In2SiO5 (Cmcm)

This crystal was modelled from In2GeO5 (Cmcm) by replacing Ge by Si.

We optimised the atoms and lattice with plane-wave r2SCAN, keeping the symmetry. We then ran the hybrid HSE06 and the hybrid DD-RSH-CAM+SOC on the result. For comparison we relaxed it with PBEsol.

Computing times, on virtual CPUs of a shared AMD EPYC server
Method | k-points | One run
r2SCAN | 7×7×3 | 56 s on 1 CPU
PBEsol | 7×7×3 | 29 s on 1 CPU
HSE06 | 4×4×2 | 92 s on 1 CPU
DD-RSH-CAM+SOC | 4×4×2 | 6.3 min on 4 CPUs
One run is the wall time to compute the 16-atom cell from scratch, at fixed geometry with those k-points, plus any analysis of its bands, orbitals and charges, which differs between methods. One run of DD-RSH-CAM+SOC leaves out the run for its permittivity. Semilocal runs correct the energies, forces and stresses of HSE06 for a coarse k-mesh, and a single run's time leaves them out.

A machine-learned potential finds that this structure, once disturbed, distorts and gains at least 22 meV per atom. DD-RSH-CAM is a range-separated dielectric-dependent hybrid on PBE, with full exact exchange at short range and a share 1/ε∞ at long range. Its range is here the published mean, and isn't fitted. By the cell's electronic permittivity in r2SCAN, 1/ε∞ is 27.1%. The HSE06 k-mesh is coarse, which can put its gap about 0.05 eV off.

Property | Method and value
Band gap (eV) | r2SCAN gives 2.39, HSE06 gives 3.42, PBEsol gives 1.76, DD-RSH-CAM+SOC gives 4.93
Formation energy (eV/atom) | r2SCAN gives −2.088, PBEsol gives −1.941
Volume per atom (Å³) | r2SCAN gives 12.11, PBEsol gives 12.16
Harmonic-mean electron mass (m_e) | r2SCAN gives 0.286, HSE06 gives 0.297, PBEsol gives 0.261
Harmonic-mean hole mass (m_e) | r2SCAN gives 1.67, HSE06 gives 1.57, PBEsol gives 1.65
Long-wavelength refractive index | PBEsol gives 2.02
Highest TO phonon at Γ (cm⁻¹) | PBEsol gives 864

In r2SCAN the gap is indirect; the valence edge is mainly O p; the conduction edge is mainly In s and O s.

At 0 K, PBEsol finds it unstable, with imaginary vibration at the zone centre (down to 190i cm⁻¹).

{"space_group": "Cmcm (No. 63)", "abc_angstrom": [3.882, 10.308, 9.683], "angles": [90, 90, 90], "sites": [["O", "4c", 0, 0.7131, 0.25], ["O", "8f", 0, 0.0589, 0.1235], ["O", "8f", 0, 0.2946, 0.1108], ["Si", "4c", 0, 0.1747, 0.25], ["In", "8f", 0, 0.1391, 0.5773]]}

In has 6 O at 2.08 to 2.43 Å; Si has 6 O at 1.71 to 1.98 Å.